Tetragonal HfTa4Sb4 from first principles

This crystal was modelled from V5Sb4 (I4/m) by replacing V by Hf, then replacing 80% of the Hf by Ta in an ordered pattern.

How was it computed?
We optimised the atoms and lattice with plane-wave r2SCAN in VASP, keeping the symmetry. For comparison we relaxed it with PBEsol (VASP) and the machine-learned potential PET-MAD-S 1.6.

Computing times, on virtual CPUs of a shared Intel Xeon server
Method | k-points | One run
r2SCAN (VASP) | 9×9×9 | not given
r2SCAN (GPAW) | 9×9×9 | 21 min on 8 CPUs
PBEsol (VASP) | 9×9×9 | not given
MS1 (VASP) | 9×9×9 | not given
PET-MAD-S 1.6 | n/a | under 1 s on 1 CPU
One run is the wall time to compute the 9-atom cell from scratch, at fixed geometry with those k-points, plus any analysis of its bands, orbitals and charges, which differs between methods.

The density of states is a broadened average over interpolated bands, and can be 20% or more from the value at the Fermi level itself.

Where are the atoms?
The crystal is tetragonal, I4/m (No. 87), with a = 10.424 Å, c = 3.564 Å. Its sites are Hf 2a (0, 0, 0); Ta 8h (0.3072, 0.3650, 0); Sb 8h (0.0496, 0.2923, 0).

What is known of its stability?
At 0 K, PET-MAD-S 1.6 finds no imaginary vibration in a supercell of 18 atoms. Its r2SCAN energy of mixing from Hf5Sb4 and Ta5Sb4 in the I4/m structure is +52 meV/atom.

What does the calculation predict?
Property | Method and value
Formation energy (eV/atom) | r2SCAN gives −0.203, PBEsol gives −0.210, PET-MAD-S 1.6 gives −0.210
Volume per atom (Å³) | r2SCAN gives 21.52, PBEsol gives 20.90, PET-MAD-S 1.6 gives 21.46
Bulk modulus (GPa) | PET-MAD-S 1.6 gives 118
Density of states within 0.4 eV of E_F (states/eV per atom) | r2SCAN gives 0.45, PBEsol gives 0.46

It has no band gap in r2SCAN, and the states at the Fermi level are mainly Ta d.